Crystal record: RbMg3MnF9 (P-6c2)

The starting structure is that of RbBe3ZnF9 (P-6c2), with Zn replaced by Mn, and Be replaced by Mg.

VASP relaxed the atoms and the lattice in PBE+U, with PBE PAW potentials (F, Mg, Mn_pv, Rb_sv), a 520 eV cutoff, Gaussian smearing of 0.05 eV, U = 3.9 eV on Mn d and 4×4×2 k-points along the computed cell's own vectors. r2SCAN was run once at that geometry, with no U, from the same starting spins. The spins are collinear and spin–orbit coupling is left out, so no moment has an orbital part. An atom's moment is the part within a sphere round it, so the atoms' moments needn't add up to the cell's. In a test, such moments on V to Ni lay typically 0.2 to 0.4 μB from measured ordered moments. In a test, a search of spin orders like the one below ended with antiparallel spins for three in four known antiferromagnets, and with parallel ones for seven in eight ferromagnets.

Computing times, on virtual CPUs of a shared server
Method | k-points | Work | Runs | Total CPU time
PBE+U (VASP) | 4×4×2 | 1 cell of 28 atoms, relaxed | 3 | 2.2 h
r2SCAN (VASP) | 4×4×2 | 1 cell of 28 atoms, fixed geometry | 1 | 2.1 h
A total includes any relaxation, mostly from another method's geometry, and further runs for band edges, spin states, other properties or references, whose cells and meshes can differ.

The PBE+U formation energy is against the pure elements, each relaxed by the same method but with no U on Mn. It includes the fitted corrections of Wang et al. (2021) that the Materials Project uses: −0.462 eV for each F and −1.668 eV for each Mn. In a test on known compounds, such values lay typically 0.05 eV per atom from measured enthalpies, and over 0.18 in one case of ten. It doesn't show whether the crystal is stable against other compounds.

The crystal is hexagonal (P-6c2). Its 28-atom cell in JSON:
{"lattice_angstrom": [[7.3433, 0.0, 0.0], [-3.6716, 6.3595, 0.0], [0.0, 0.0, 11.4012]], "species": ["F", "F", "F", "F", "F", "F", "F", "F", "F", "F", "F", "F", "F", "F", "F", "F", "F", "F", "Mg", "Mg", "Mg", "Mg", "Mg", "Mg", "Mn", "Mn", "Rb", "Rb"], "fractional": [[0.4174, 0.3008, 0.6123], [0.8834, 0.5826, 0.6123], [0.6992, 0.1166, 0.6123], [0.6992, 0.5826, 0.3877], [0.5912, 0.8621, 0.25], [0.2709, 0.4088, 0.25], [0.1379, 0.7291, 0.25], [0.1379, 0.4088, 0.75], [0.2709, 0.8621, 0.75], [0.5912, 0.7291, 0.75], [0.6992, 0.5826, 0.1123], [0.8834, 0.3008, 0.3877], [0.4174, 0.1166, 0.3877], [0.4174, 0.1166, 0.1123], [0.8834, 0.3008, 0.1123], [0.4174, 0.3008, 0.8877], [0.8834, 0.5826, 0.8877], [0.6992, 0.1166, 0.8877], [0.5649, 0.5918, 0.25], [0.5649, 0.973, 0.75], [0.027, 0.5918, 0.75], [0.4082, 0.4351, 0.75], [0.4082, 0.973, 0.25], [0.027, 0.4351, 0.25], [0.6667, 0.3333, 0.5], [0.6667, 0.3333, 0.0], [0.0, 0.0, 0.5], [0.0, 0.0, 0.0]]}

Spin moments in μB, in the same order of atoms:
PBE+U: 0.02 0.02 0.02 0.02 0.00 0.00 0.00 0.00 0.00 0.00 0.02 0.02 0.02 0.02 0.02 0.02 0.02 0.02 0.00 0.00 0.00 0.00 0.00 0.00 4.69 4.69 0.00 0.00
r2SCAN: 0.02 0.02 0.02 0.02 0.00 0.00 0.00 0.00 0.00 0.00 0.02 0.02 0.02 0.02 0.02 0.02 0.02 0.02 0.00 0.00 0.00 0.00 0.00 0.00 4.64 4.64 0.00 0.00

Net spin moment of the 28-atom cell: PBE+U gives 10.00 μB, r2SCAN gives 10.00 μB
Formation energy: PBE+U gives −3.460 eV/atom
Volume: PBE+U gives 19.02 Å³ per atom

In PBE+U the state given has parallel spins, and a gap at the computed k-points. Its spins started with sizes of 5 μB on Mn. The crystal was first relaxed from a start with parallel spins, and one other pattern of signs was then tried at that geometry. The first state is the one given. The other had antiparallel spins that cancel, and lay within 1 meV per atom of Mn of it, above or below. So small a difference leaves the true order open. The relaxation kept the symmetry of the atoms and their starting spins. Any distortions of under 0.02 Å were then averaged out.